Relaxed structures: Sc2TiSiO7

Biaxial strain was applied to Sc2TiSiO7 in the (001) plane. Positive strain is tensile. Indices refer to the conventional cell of the ordered crystal (Cm). The atoms and the rest of the lattice relaxed, so that the only stress is the imposed one.

Sc2TiSiO7 (Cm), -1.2% biaxial strain in the (001) plane, relaxed in PBE (VASP):
{"group": "Cm", "cell": {"a": 6.388, "b": 8.666, "c": 5.056, "beta": 101.56}, "sites": [["O", "2a", 0.0122, 0, 0.5264], ["O", "2a", 0.1004, 0.5, 0.2384], ["O", "2a", 0.4215, 0, 0.6871], ["O", "4b", 0.2309, 0.1564, 0.2192], ["O", "4b", 0.2605, 0.3234, 0.8007], ["Sc", "4b", 0.0033, 0.3083, 0.0029], ["Si", "2a", 0.231, 0, 0.4071], ["Ti", "2a", 0.2456, 0.5, 0.5954]]}

Sc2TiSiO7 (Cm), -2.4% biaxial strain in the (001) plane, relaxed in PBE (VASP):
{"group": "Cm", "cell": {"a": 6.31, "b": 8.561, "c": 5.11, "beta": 101.07}, "sites": [["O", "2a", 0.0788, 0.5, 0.3139], ["O", "2a", 0.3995, 0, 0.7614], ["O", "2a", 0.4883, 0.5, 0.4741], ["O", "4b", 0.2398, 0.1778, 0.2008], ["O", "4b", 0.2682, 0.3422, 0.7788], ["Sc", "4b", 0.4963, 0.1922, 0.9963], ["Si", "2a", 0.2672, 0.5, 0.5922], ["Ti", "2a", 0.2576, 0, 0.4066]]}

Sc2TiSiO7 (Cm), -3.6% biaxial strain in the (001) plane, relaxed in PBE (VASP):
{"group": "Cm", "cell": {"a": 6.233, "b": 8.456, "c": 5.167, "beta": 100.57}, "sites": [["O", "2a", 0.011, 0, 0.5245], ["O", "2a", 0.1001, 0.5, 0.2395], ["O", "2a", 0.4204, 0, 0.6852], ["O", "4b", 0.2325, 0.1593, 0.2229], ["O", "4b", 0.2603, 0.3213, 0.7982], ["Sc", "4b", 0.0041, 0.3074, 0.0044], ["Si", "2a", 0.2349, 0, 0.4081], ["Ti", "2a", 0.2397, 0.5, 0.5917]]}

Sc2TiSiO7 (Cm), -3.6% biaxial strain in the (001) plane, other dimensions held, relaxed in PBE (VASP):
{"group": "Cm", "cell": {"a": 6.232, "b": 8.456, "c": 4.995, "beta": 101.63}, "sites": [["O", "2a", 0.0751, 0.5, 0.3064], ["O", "2a", 0.3952, 0, 0.7654], ["O", "2a", 0.4843, 0.5, 0.4614], ["O", "4b", 0.246, 0.1841, 0.212], ["O", "4b", 0.2661, 0.3413, 0.7759], ["Sc", "4b", 0.498, 0.1935, 0.9984], ["Si", "2a", 0.2666, 0.5, 0.5879], ["Ti", "2a", 0.2585, 0, 0.4063]]}
